Relaxed structures: Na3AuO

In Na3AuO, every Na atom was replaced by K or Cs. Each began in the structure of Na3AuO, and the atoms and the lattice relaxed within its symmetry.

Na3AuO (Pm-3m), relaxed in r2SCAN (VASP):
{"group": "Pm-3m", "cell": {"a": 4.534}, "sites": [["Au", "1a", 0, 0, 0], ["Na", "3c", 0, 0.5, 0.5], ["O", "1b", 0.5, 0.5, 0.5]]}

Na3AuO (Pm-3m), relaxed in LDA (GPAW):
{"group": "Pm-3m", "cell": {"a": 4.449}, "sites": [["Au", "1a", 0, 0, 0], ["Na", "3c", 0, 0.5, 0.5], ["O", "1b", 0.5, 0.5, 0.5]]}

Na3AuO (Pm-3m), relaxed in BLYP+D3(BJ) (SIESTA):
{"group": "Pm-3m", "cell": {"a": 4.437}, "sites": [["Au", "1a", 0, 0, 0], ["Na", "3c", 0, 0.5, 0.5], ["O", "1b", 0.5, 0.5, 0.5]]}

K3AuO (Pm-3m), relaxed in LDA (GPAW):
{"group": "Pm-3m", "cell": {"a": 5.064}, "sites": [["Au", "1a", 0, 0, 0], ["K", "3c", 0, 0.5, 0.5], ["O", "1b", 0.5, 0.5, 0.5]]}

K3AuO (Pm-3m), relaxed in BLYP+D3(BJ) (SIESTA):
{"group": "Pm-3m", "cell": {"a": 5.121}, "sites": [["Au", "1a", 0, 0, 0], ["K", "3c", 0, 0.5, 0.5], ["O", "1b", 0.5, 0.5, 0.5]]}

Cs3AuO (Pm-3m), unstable to distortion according to a learned potential, relaxed in PBEsol (VASP):
{"group": "Pm-3m", "cell": {"a": 5.735}, "sites": [["Au", "1a", 0, 0, 0], ["Cs", "3c", 0, 0.5, 0.5], ["O", "1b", 0.5, 0.5, 0.5]]}

Cs3AuO (Pm-3m), unstable to distortion according to a learned potential, relaxed in LDA (GPAW):
{"group": "Pm-3m", "cell": {"a": 5.588}, "sites": [["Au", "1a", 0, 0, 0], ["Cs", "3c", 0, 0.5, 0.5], ["O", "1b", 0.5, 0.5, 0.5]]}

Cs3AuO (Pm-3m), unstable to distortion according to a learned potential, relaxed in BLYP+D3(BJ) (SIESTA):
{"group": "Pm-3m", "cell": {"a": 5.707}, "sites": [["Au", "1a", 0, 0, 0], ["Cs", "3c", 0, 0.5, 0.5], ["O", "1b", 0.5, 0.5, 0.5]]}
